Relaxed structures: GaAl7

Films of GaAl7 with (11-20) faces were cut to different thicknesses. Each has the bulk's composition, and bare surfaces. Indices refer to the conventional cell of the ordered crystal (R-3m). On the cubic axes of the simpler crystal in which Al and Ga aren't told apart, (11-20) is of the type {110}. The in-plane lattice was held at the bulk's, and all atoms relaxed.

GaAl7 (R-3m), relaxed in LDA:
{"group": "R-3m", "cell": {"a": 2.811, "c": 55.807}, "sites": [["Al", "3b", 0, 0, 0.5], ["Al", "6c", 0, 0, 0.1251], ["Al", "6c", 0, 0, 0.2499], ["Al", "6c", 0, 0, 0.3751], ["Ga", "3a", 0, 0, 0]]}

The (11-20) surface of GaAl7 (R-3m), 4.1 Å film, relaxed in LDA:
24
Lattice="18.6718 -0.1267 0 -0.3899 4.8511 0 0 0 15.7488" pbc="T T F"
Ga -0.195 2.426 6.41
Al 9.336 -0.063 6.47
Al 16.295 0.469 6.46
Al 4.551 1.198 6.467
Al 11.521 1.72 6.462
Al 6.761 3.004 6.462
Al 13.731 3.526 6.467
Al 1.987 4.255 6.46
Ga 0 0 7.874
Al 6.957 0.581 7.874
Al 13.895 1.097 7.874
Al 2.165 1.842 7.874
Al 9.141 2.362 7.874
Al 16.117 2.882 7.874
Al 4.387 3.627 7.874
Al 11.325 4.144 7.874
Al 9.336 -0.063 9.278
Al 16.295 0.469 9.289
Al 4.551 1.198 9.282
Al 11.521 1.72 9.286
Ga -0.195 2.426 9.339
Al 6.761 3.004 9.286
Al 13.731 3.526 9.282
Al 1.987 4.255 9.289

The (11-20) surface of GaAl7 (R-3m), 5.5 Å film, relaxed in LDA:
32
Lattice="18.6718 -0.1267 0 -0.3899 4.8511 0 0 0 17.1232" pbc="T T F"
Ga -0.195 2.426 6.433
Al 9.336 -0.063 6.525
Al 16.322 0.384 6.509
Al 4.547 1.275 6.523
Al 11.536 1.688 6.527
Al 6.746 3.036 6.527
Al 13.735 3.45 6.523
Al 1.96 4.341 6.509
Ga 0 0 7.839
Al 6.944 0.612 7.808
Al 13.927 1.027 7.812
Al 2.166 1.924 7.801
Al 9.141 2.362 7.811
Al 16.115 2.801 7.801
Al 4.355 3.698 7.812
Al 11.338 4.112 7.808
Al 9.336 -0.063 9.312
Al 16.31 0.375 9.322
Al 4.55 1.272 9.311
Al 11.533 1.686 9.315
Ga -0.195 2.426 9.284
Al 6.749 3.038 9.315
Al 13.732 3.452 9.311
Al 1.972 4.349 9.322
Al 6.941 0.611 10.596
Al 13.93 1.024 10.6
Al 2.155 1.915 10.614
Al 9.141 2.362 10.599
Al 16.127 2.809 10.614
Al 4.352 3.7 10.6
Al 11.341 4.114 10.596
Ga 0 0 10.69

The (11-20) surface of GaAl7 (R-3m), 6.9 Å film, relaxed in LDA:
40
Lattice="18.6718 -0.1267 0 -0.3899 4.8511 0 0 0 18.4976" pbc="T T F"
Al 9.336 -0.063 6.537
Al 16.291 0.441 6.532
Al 4.576 1.222 6.539
Al 11.52 1.722 6.537
Ga -0.195 2.426 6.494
Al 6.762 3.002 6.537
Al 13.706 3.503 6.539
Al 1.991 4.283 6.532
Ga 0 0 7.807
Al 2.182 1.865 7.844
Al 16.1 2.859 7.844
Al 6.958 0.581 7.856
Al 13.906 1.08 7.854
Al 9.141 2.362 7.854
Al 4.376 3.644 7.854
Al 11.324 4.143 7.856
Al 9.336 -0.063 9.249
Al 16.305 0.437 9.249
Al 4.555 1.221 9.249
Al 11.519 1.718 9.249
Ga -0.195 2.426 9.249
Al 6.763 3.007 9.249
Al 13.726 3.503 9.249
Al 1.977 4.287 9.249
Al 6.958 0.581 10.641
Al 13.906 1.08 10.644
Al 9.141 2.362 10.644
Al 4.376 3.644 10.644
Al 11.324 4.143 10.641
Ga 0 0 10.69
Al 2.182 1.865 10.654
Al 16.1 2.859 10.654
Al 9.336 -0.063 11.96
Al 16.291 0.441 11.966
Al 4.576 1.222 11.958
Al 11.52 1.722 11.961
Ga -0.195 2.426 12.004
Al 6.762 3.002 11.961
Al 13.706 3.503 11.958
Al 1.991 4.283 11.966
